Crystal record: TiAgNiAl (P4mm)

TiAgNiAl was built from TiRuNiAl (P4mm; itself made from RuAl by substitution) by replacing Ru by Ag.

Method
Structure relaxed by PBEsol in our DFT code. Relaxed separately: the machine-learned potential MACE-MPA-0 and PBE (VASP).

Computing times, on virtual CPUs of a shared Intel Xeon (Granite Rapids) server
Method | k-points | One run
PBEsol (our DFT code) | 13×13×7 | 2.3 min on 1 CPU
PBE (VASP) | 13×13×7 | not given
MACE-MPA-0 | n/a | under 1 s on 1 CPU
One run is the wall time to compute the 4-atom cell from scratch, at fixed geometry with those k-points, plus any analysis of its bands, orbitals and charges, which differs between methods.

The cell's proportions changed by 29% as it relaxed. PBEsol: This metal's shear constants change too much with the k-mesh or smearing to give. The plasma energy is the unscreened one, from the bands' slopes on the Fermi surface, which was sampled on a fine grid of its own, and not on the k-mesh. It is not the plasmon's energy, which is shifted by transitions between bands. Among metals that have been measured, Drude fits to optical data mostly come within 10% of such values for simple and noble metals. They are up to about 40% lower for transition metals and their compounds, and lower still for strongly correlated ones. The mean over directions is a root mean square. The spins were started parallel, and another order may lie lower.

Structure
The crystal is tetragonal (P4mm). Its primitive cell in POSCAR format:
TiAgNiAl
1.0
2.8658 0 0
0 2.8658 0
0 0 6.9536
Al Ti Ni Ag
1 1 1 1
Direct
0 0 0.5352
0 0 0.9657
0.5 0.5 0.7339
0.5 0.5 0.2652

Stability
At 0 K, PBEsol finds no imaginary vibration at the zone centre.

Properties
Formation energy (eV/atom): PBEsol gives −0.311, MACE-MPA-0 gives −0.289, PBE gives −0.289
Spin moment per atom (μB): PBEsol gives 0.10, PBE gives 0.19
Volume per atom (Å³): PBEsol gives 14.28, MACE-MPA-0 gives 14.87, PBE gives 14.91
Drude plasma energy (mean over directions), in eV: PBEsol gives 5.27

It has no band gap in PBEsol, and the states at the Fermi level are mainly Ti d and Ni d. With 17×17×9 k-points in place of 13×13×7, PBEsol gives a spin moment per atom of 0.13 μB.